Relaxed structures: WRh3Al2

In WRh3Al2, a fraction x of the W atoms was replaced by Mo. Every composition used one cell of 12 atoms with 2 of these sites, and the atoms and the lattice relaxed.

WRh3Al2 (P4/mmm), relaxed in PBEsol (our DFT code):
{"group": "P4/mmm", "cell": {"a": 2.856, "c": 9.952}, "sites": [["Al", "2g", 0, 0, 0.3436], ["Rh", "1d", 0.5, 0.5, 0.5], ["Rh", "2h", 0.5, 0.5, 0.186], ["W", "1a", 0, 0, 0]]}

WRh3Al2 (P4/mmm), relaxed in optPBE-vdW (VASP):
{"group": "P4/mmm", "cell": {"a": 2.891, "c": 10.074}, "sites": [["Al", "2g", 0, 0, 0.3436], ["Rh", "1d", 0.5, 0.5, 0.5], ["Rh", "2h", 0.5, 0.5, 0.1869], ["W", "1a", 0, 0, 0]]}

WRh3Al2 (P4/mmm), relaxed in LDA (VASP):
{"group": "P4/mmm", "cell": {"a": 2.839, "c": 9.9}, "sites": [["Al", "2g", 0, 0, 0.3434], ["Rh", "1d", 0.5, 0.5, 0.5], ["Rh", "2h", 0.5, 0.5, 0.1857], ["W", "1a", 0, 0, 0]]}

WRh3Al2 (P4/mmm), relaxed in r2SCAN+SOC (our DFT code):
{"group": "P4/mmm", "cell": {"a": 2.867, "c": 9.952}, "sites": [["Al", "2g", 0, 0, 0.344], ["Rh", "1d", 0.5, 0.5, 0.5], ["Rh", "2h", 0.5, 0.5, 0.1876], ["W", "1a", 0, 0, 0]]}

WRh3Al2 (P4/mmm), relaxed in HSE06 (our DFT code):
{"group": "P4/mmm", "cell": {"a": 2.853, "c": 9.937}, "sites": [["Al", "2g", 0, 0, 0.3441], ["Rh", "1d", 0.5, 0.5, 0.5], ["Rh", "2h", 0.5, 0.5, 0.1887], ["W", "1a", 0, 0, 0]]}

WRh3Al2 (P4/mmm), relaxed in HSE12s (our DFT code):
{"group": "P4/mmm", "cell": {"a": 2.844, "c": 9.907}, "sites": [["Al", "2g", 0, 0, 0.3441], ["Rh", "1d", 0.5, 0.5, 0.5], ["Rh", "2h", 0.5, 0.5, 0.1893], ["W", "1a", 0, 0, 0]]}

MoWRh6Al4 (I4/mmm), relaxed in PBEsol (our DFT code):
{"group": "I4/mmm", "cell": {"a": 4.038, "c": 19.886}, "sites": [["Al", "4e", 0, 0, 0.1714], ["Al", "4e", 0, 0, 0.3283], ["Mo", "2a", 0, 0, 0], ["Rh", "4d", 0, 0.5, 0.25], ["Rh", "8g", 0, 0.5, 0.093], ["W", "2b", 0, 0, 0.5]]}

MoWRh6Al4 (I4/mmm), relaxed in optPBE-vdW (VASP):
{"group": "I4/mmm", "cell": {"a": 4.089, "c": 20.129}, "sites": [["Al", "4e", 0, 0, 0.1714], ["Al", "4e", 0, 0, 0.3282], ["Mo", "2a", 0, 0, 0], ["Rh", "4d", 0, 0.5, 0.25], ["Rh", "8g", 0, 0.5, 0.0935], ["W", "2b", 0, 0, 0.5]]}

MoWRh6Al4 (I4/mmm), relaxed in LDA (VASP):
{"group": "I4/mmm", "cell": {"a": 4.015, "c": 19.779}, "sites": [["Al", "4e", 0, 0, 0.1714], ["Al", "4e", 0, 0, 0.3283], ["Mo", "2a", 0, 0, 0], ["Rh", "4d", 0, 0.5, 0.25], ["Rh", "8g", 0, 0.5, 0.0929], ["W", "2b", 0, 0, 0.5]]}

MoWRh6Al4 (I4/mmm), relaxed in r2SCAN+SOC (our DFT code):
{"group": "I4/mmm", "cell": {"a": 4.055, "c": 19.894}, "sites": [["Al", "4e", 0, 0, 0.1717], ["Al", "4e", 0, 0, 0.3281], ["Mo", "2a", 0, 0, 0], ["Rh", "4d", 0, 0.5, 0.25], ["Rh", "8g", 0, 0.5, 0.0938], ["W", "2b", 0, 0, 0.5]]}

MoWRh6Al4 (I4/mmm), relaxed in HSE06 (our DFT code):
{"group": "I4/mmm", "cell": {"a": 4.035, "c": 19.839}, "sites": [["Al", "4e", 0, 0, 0.1717], ["Al", "4e", 0, 0, 0.328], ["Mo", "2a", 0, 0, 0], ["Rh", "4d", 0, 0.5, 0.25], ["Rh", "8g", 0, 0.5, 0.0942], ["W", "2b", 0, 0, 0.5]]}

MoWRh6Al4 (I4/mmm), relaxed in HSE12s (our DFT code):
{"group": "I4/mmm", "cell": {"a": 4.023, "c": 19.78}, "sites": [["Al", "4e", 0, 0, 0.1716], ["Al", "4e", 0, 0, 0.328], ["Mo", "2a", 0, 0, 0], ["Rh", "4d", 0, 0.5, 0.25], ["Rh", "8g", 0, 0.5, 0.0946], ["W", "2b", 0, 0, 0.5]]}

MoRh3Al2 (P4/mmm), relaxed in PBEsol (our DFT code):
{"group": "P4/mmm", "cell": {"a": 2.855, "c": 9.933}, "sites": [["Al", "2g", 0, 0, 0.3428], ["Mo", "1a", 0, 0, 0], ["Rh", "1d", 0.5, 0.5, 0.5], ["Rh", "2h", 0.5, 0.5, 0.186]]}

MoRh3Al2 (P4/mmm), relaxed in optPBE-vdW (VASP):
{"group": "P4/mmm", "cell": {"a": 2.892, "c": 10.056}, "sites": [["Al", "2g", 0, 0, 0.3428], ["Mo", "1a", 0, 0, 0], ["Rh", "1d", 0.5, 0.5, 0.5], ["Rh", "2h", 0.5, 0.5, 0.1871]]}

MoRh3Al2 (P4/mmm), relaxed in HSE06 (our DFT code):
{"group": "P4/mmm", "cell": {"a": 2.853, "c": 9.906}, "sites": [["Al", "2g", 0, 0, 0.3431], ["Mo", "1a", 0, 0, 0], ["Rh", "1d", 0.5, 0.5, 0.5], ["Rh", "2h", 0.5, 0.5, 0.1886]]}

MoRh3Al2 (P4/mmm), relaxed in HSE12s (our DFT code):
{"group": "P4/mmm", "cell": {"a": 2.845, "c": 9.869}, "sites": [["Al", "2g", 0, 0, 0.3431], ["Mo", "1a", 0, 0, 0], ["Rh", "1d", 0.5, 0.5, 0.5], ["Rh", "2h", 0.5, 0.5, 0.1893]]}
